Relaxed structures from a DFT study of a vacancy on P's site in AlP (F-43m)

They can include metastable forms, forms that only their symmetry keeps from distorting, and reference structures, such as a clean host or a free molecule. Many lattices were held, and may come from another functional.

A supercell with the defect (32 Al and 31 P atoms, charge +1), relaxed in r2SCAN:
63
Lattice="0 10.945 0 -10.945 0 0 0 0 10.945" pbc="T T T"
Al -10.932 0.013 0.012
Al -5.465 0.001 0
Al -8.222 2.722 0.014
Al -2.743 2.736 0
Al -10.944 5.48 0
Al -8.209 8.202 0
P -4.105 1.368 1.368
P -6.864 4.081 1.38
P -1.346 4.081 1.357
P -9.577 6.84 1.368
P -4.105 6.84 1.369
P -6.863 9.599 1.357
P -1.346 9.599 1.38
Al -8.22 0.013 2.723
Al -2.743 0.001 2.735
Al -10.932 2.726 2.725
Al -5.465 2.736 2.735
Al -8.209 5.48 2.735
Al -2.728 5.465 2.74
Al -10.944 8.202 2.735
Al -5.48 8.217 2.74
P -6.863 1.379 4.083
P -1.346 1.356 4.082
P -9.566 4.082 4.083
P -4.104 4.102 4.103
P -6.843 6.841 4.103
P -1.367 6.84 4.103
P -9.589 9.599 4.082
P -4.105 9.578 4.103
Al -10.944 0.001 5.479
Al -8.209 2.736 5.48
Al -2.728 2.741 5.464
Al -5.471 5.474 5.473
Al -0.004 5.466 5.465
Al -8.204 8.217 5.464
Al -2.737 8.208 5.473
Al -5.479 10.941 5.464
P -9.577 1.368 6.841
P -4.105 1.368 6.841
P -6.843 4.102 6.842
P -1.367 4.102 6.841
P -9.577 6.84 6.841
P -4.105 6.84 6.841
P -6.843 9.578 6.84
P -1.367 9.578 6.842
Al -8.209 0.001 8.201
Al -10.944 2.736 8.201
Al -5.48 2.741 8.216
Al -8.204 5.465 8.216
Al -2.738 5.475 8.207
Al -5.471 8.208 8.207
Al -0.004 8.217 8.216
Al -2.728 10.941 8.216
P -6.864 1.356 9.6
P -1.346 1.379 9.6
P -9.588 4.081 9.6
P -4.105 4.102 9.579
P -6.843 6.839 9.579
P -1.367 6.841 9.579
P -9.566 9.599 9.6
P -4.104 9.578 9.579
Al -5.48 5.465 10.94
Al -2.728 8.217 10.94

A supercell with the defect (108 Al and 107 P atoms, charge +1), relaxed in r2SCAN:
215
Lattice="0 16.4175 0 -16.4175 0 0 0 0 16.4175" pbc="T T T"
Al -16.397 0.021 0.02
Al -10.933 0 0.001
Al -5.476 0 0
Al -13.698 2.72 0.017
Al -8.204 2.736 0
Al -2.748 2.736 0
Al -5.472 5.472 0.001
Al 0 5.484 0.001
Al -13.681 8.213 0
Al -8.213 8.204 0.001
Al -2.736 8.209 0.001
Al -10.945 10.945 0.001
Al -5.468 10.95 0.001
Al 0 10.941 0
Al -13.682 13.67 0
Al -8.209 13.682 0.001
P -9.574 1.368 1.368
P -4.107 1.368 1.368
P -12.341 4.077 1.382
P -6.841 4.104 1.368
P -1.34 4.076 1.355
P -15.049 6.844 1.368
P -9.589 6.828 1.367
P -4.092 6.828 1.368
P -12.313 9.577 1.368
P -6.841 9.577 1.367
P -1.368 9.577 1.368
P -15.05 12.31 1.368
P -9.589 12.325 1.369
P -4.092 12.325 1.367
P -6.841 15.049 1.368
P -12.341 15.077 1.355
P -1.34 15.077 1.381
Al -13.702 0.021 2.716
Al -8.205 0 2.736
Al -2.747 0 2.736
Al -16.397 2.716 2.716
Al -10.933 2.736 2.736
Al -5.476 2.736 2.736
Al -13.682 5.484 2.736
Al -8.209 5.472 2.735
Al -2.723 5.459 2.742
Al -10.945 8.208 2.735
Al -5.468 8.205 2.736
Al 0 8.213 2.736
Al -13.681 10.941 2.736
Al -8.213 10.949 2.736
Al -2.736 10.946 2.735
Al -10.958 13.694 2.742
Al -5.472 13.681 2.735
Al 0 13.671 2.736
P -12.341 1.381 4.076
P -6.841 1.368 4.105
P -1.34 1.355 4.076
P -15.036 4.076 4.076
P -9.578 4.105 4.104
P -4.1 4.099 4.1
P -12.313 6.839 4.104
P -6.84 6.839 4.103
P -1.364 6.836 4.1
P -15.05 9.577 4.105
P -9.579 9.577 4.103
P -4.103 9.576 4.103
P -12.318 12.317 4.1
P -6.841 12.315 4.103
P -1.368 12.314 4.105
P -4.103 15.049 4.105
P -15.062 15.077 4.076
P -9.581 15.054 4.1
Al -5.472 0.001 5.472
Al 0 0 5.483
Al -13.682 2.736 5.484
Al -8.209 2.736 5.472
Al -2.723 2.741 5.459
Al -10.944 5.474 5.474
Al -5.471 5.472 5.472
Al -0.005 5.459 5.459
Al -13.682 8.209 5.472
Al -8.208 8.209 5.472
Al -2.735 8.207 5.472
Al -10.946 10.946 5.472
Al -5.473 10.944 5.472
Al 0.001 10.946 5.472
Al -13.677 13.695 5.459
Al -8.21 13.682 5.472
Al -2.738 13.68 5.474
Al -10.958 16.412 5.459
P -15.05 1.368 6.844
P -9.589 1.368 6.829
P -4.092 1.369 6.828
P -12.313 4.104 6.839
P -6.84 4.102 6.839
P -1.364 4.099 6.836
P -15.05 6.828 6.829
P -9.577 6.84 6.841
P -4.103 6.839 6.839
P -12.315 9.577 6.839
P -6.841 9.577 6.84
P -1.366 9.576 6.839
P -15.049 12.325 6.828
P -9.578 12.314 6.839
P -4.105 12.313 6.841
P -1.368 15.049 6.839
P -12.318 15.054 6.836
P -6.841 15.051 6.839
Al -13.681 0 8.213
Al -8.213 0.001 8.205
Al -2.736 0.001 8.208
Al -10.945 2.736 8.208
Al -5.468 2.735 8.204
Al 0 2.736 8.213
Al -13.682 5.472 8.209
Al -8.208 5.472 8.209
Al -2.736 5.472 8.207
Al -10.946 8.209 8.209
Al -5.472 8.209 8.209
Al 0.001 8.205 8.205
Al -13.682 10.95 8.204
Al -8.209 10.945 8.209
Al -2.736 10.944 8.209
Al -10.946 13.682 8.207
Al -5.473 13.682 8.209
Al 0.001 13.682 8.208
P -12.313 1.368 9.577
P -6.841 1.369 9.577
P -1.368 1.368 9.577
P -15.049 4.104 9.577
P -9.579 4.102 9.578
P -4.103 4.102 9.576
P -12.315 6.839 9.578
P -6.841 6.84 9.577
P -1.366 6.839 9.577
P -15.049 9.577 9.577
P -9.578 9.577 9.577
P -4.104 9.577 9.577
P -12.315 12.315 9.576
P -6.841 12.314 9.577
P -1.366 12.315 9.577
P -15.05 15.049 9.577
P -9.579 15.051 9.577
P -4.103 15.051 9.577
Al -10.945 0.001 10.945
Al -5.468 0.001 10.949
Al 0 0 10.941
Al -13.681 2.736 10.941
Al -8.213 2.735 10.949
Al -2.736 2.736 10.945
Al -10.946 5.472 10.946
Al -5.473 5.472 10.944
Al 0.001 5.472 10.945
Al -13.682 8.204 10.949
Al -8.209 8.209 10.945
Al -2.736 8.209 10.945
Al -10.946 10.944 10.944
Al -5.472 10.945 10.945
Al 0.001 10.949 10.949
Al -13.682 13.682 10.945
Al -8.208 13.682 10.945
Al -2.735 13.682 10.946
P -15.049 1.368 12.31
P -9.589 1.369 12.325
P -4.092 1.368 12.325
P -12.318 4.1 12.318
P -6.841 4.102 12.315
P -1.368 4.105 12.315
P -15.049 6.828 12.326
P -9.578 6.839 12.315
P -4.105 6.84 12.313
P -12.315 9.576 12.315
P -6.841 9.577 12.314
P -1.366 9.577 12.315
P -15.05 12.325 12.325
P -9.577 12.313 12.313
P -4.103 12.314 12.315
P -12.313 15.049 12.315
P -6.84 15.051 12.315
P -1.364 15.054 12.317
Al -13.682 0 13.67
Al -8.209 0.001 13.681
Al -10.958 2.741 13.694
Al -5.472 2.736 13.682
Al 0 2.736 13.67
Al -13.676 5.46 13.694
Al -8.21 5.472 13.682
Al -2.737 5.474 13.68
Al -10.946 8.207 13.682
Al -5.473 8.209 13.682
Al 0.001 8.208 13.681
Al -13.682 10.945 13.682
Al -8.208 10.944 13.682
Al -2.736 10.946 13.682
Al -10.944 13.68 13.68
Al -5.471 13.682 13.682
Al -0.005 13.694 13.695
Al -2.723 16.412 13.695
P -6.841 1.368 15.049
P -4.103 4.104 15.049
P -1.368 6.839 15.049
P -15.049 9.577 15.049
P -12.313 12.315 15.049
P -9.578 15.049 15.049
P -12.341 1.355 15.077
P -1.34 1.381 15.077
P -15.063 4.077 15.077
P -9.581 4.1 15.054
P -12.318 6.836 15.054
P -6.841 6.839 15.051
P -9.579 9.576 15.051
P -4.103 9.577 15.052
P -6.84 12.315 15.052
P -1.364 12.317 15.054
P -15.036 15.077 15.077
P -4.1 15.054 15.054
Al -10.958 5.46 16.412
Al -2.723 13.695 16.413

A supercell with the defect (32 Al and 31 P atoms, charge +1), relaxed in HSE06 with r2SCAN's correction to the forces for the k-mesh:
63
Lattice="0 10.9393 0 -10.9393 0 0 0 0 10.9393" pbc="T T T"
Al -10.923 0.016 0.015
Al -5.462 0.001 0
Al -8.22 2.719 0.015
Al -2.741 2.734 0
Al -10.938 5.477 0
Al -8.205 8.198 0
P -4.103 1.367 1.368
P -6.862 4.078 1.379
P -1.344 4.078 1.357
P -9.572 6.837 1.368
P -4.103 6.837 1.368
P -6.862 9.595 1.357
P -1.344 9.595 1.379
Al -8.22 0.016 2.718
Al -2.741 0.001 2.733
Al -10.923 2.719 2.718
Al -5.462 2.734 2.733
Al -8.205 5.477 2.733
Al -2.726 5.462 2.739
Al -10.938 8.198 2.733
Al -5.477 8.213 2.739
P -6.861 1.378 4.079
P -1.344 1.356 4.079
P -9.561 4.078 4.079
P -4.102 4.1 4.101
P -6.839 6.837 4.101
P -1.366 6.836 4.101
P -9.584 9.595 4.079
P -4.103 9.573 4.101
Al -10.938 0.001 5.476
Al -8.205 2.734 5.476
Al -2.726 2.74 5.461
Al -5.468 5.472 5.471
Al -0.004 5.462 5.461
Al -8.2 8.213 5.461
Al -2.736 8.203 5.471
Al -5.477 10.936 5.461
P -9.572 1.367 6.838
P -4.103 1.367 6.838
P -6.839 4.1 6.838
P -1.366 4.1 6.837
P -9.572 6.837 6.838
P -4.103 6.837 6.838
P -6.839 9.573 6.837
P -1.366 9.573 6.838
Al -8.205 0.001 8.197
Al -10.938 2.734 8.197
Al -5.477 2.74 8.212
Al -8.2 5.462 8.212
Al -2.736 5.472 8.202
Al -5.468 8.203 8.202
Al -0.004 8.213 8.212
Al -2.726 10.936 8.212
P -6.862 1.356 9.596
P -1.344 1.378 9.596
P -9.584 4.078 9.596
P -4.103 4.1 9.574
P -6.839 6.836 9.574
P -1.366 6.837 9.574
P -9.561 9.595 9.596
P -4.102 9.573 9.574
Al -5.477 5.462 10.935
Al -2.726 8.213 10.935

A supercell with the defect (32 Al and 31 P atoms, charge +1), relaxed in PBEsol with r2SCAN's correction to the forces for the k-mesh:
63
Lattice="0 10.9427 0 -10.9427 0 0 0 0 10.9427" pbc="T T T"
Al -10.908 0.035 0.031
Al -5.464 0.001 -0.001
Al -8.246 2.696 0.04
Al -2.742 2.735 0
Al -10.941 5.478 -0.001
Al -8.207 8.201 0
P -4.104 1.367 1.368
P -6.869 4.074 1.378
P -1.341 4.076 1.358
P -9.576 6.839 1.368
P -4.104 6.838 1.367
P -6.866 9.602 1.358
P -1.34 9.603 1.377
Al -8.238 0.034 2.701
Al -2.741 0.002 2.734
Al -10.909 2.706 2.703
Al -5.465 2.736 2.734
Al -8.207 5.478 2.734
Al -2.725 5.462 2.739
Al -10.941 8.202 2.734
Al -5.481 8.218 2.739
P -6.866 1.378 4.077
P -1.34 1.358 4.076
P -9.564 4.077 4.077
P -4.103 4.102 4.102
P -6.841 6.839 4.102
P -1.366 6.839 4.102
P -9.584 9.603 4.076
P -4.104 9.577 4.102
Al -10.941 0.001 5.476
Al -8.207 2.735 5.478
Al -2.725 2.74 5.46
Al -5.47 5.473 5.473
Al -0.004 5.462 5.461
Al -8.203 8.218 5.46
Al -2.737 8.206 5.472
Al -5.481 10.939 5.461
P -9.575 1.367 6.84
P -4.104 1.368 6.84
P -6.841 4.101 6.84
P -1.366 4.102 6.839
P -9.574 6.838 6.84
P -4.104 6.839 6.839
P -6.841 9.576 6.839
P -1.366 9.576 6.84
Al -8.207 0.002 8.2
Al -10.941 2.736 8.2
Al -5.483 2.74 8.218
Al -8.203 5.46 8.218
Al -2.737 5.473 8.205
Al -5.469 8.206 8.205
Al -0.004 8.218 8.217
Al -2.725 10.939 8.217
P -6.869 1.357 9.605
P -1.341 1.378 9.602
P -9.585 4.073 9.605
P -4.105 4.101 9.577
P -6.841 6.838 9.577
P -1.367 6.839 9.577
P -9.565 9.602 9.602
P -4.103 9.576 9.577
Al -5.482 5.46 10.939
Al -2.724 8.218 10.938
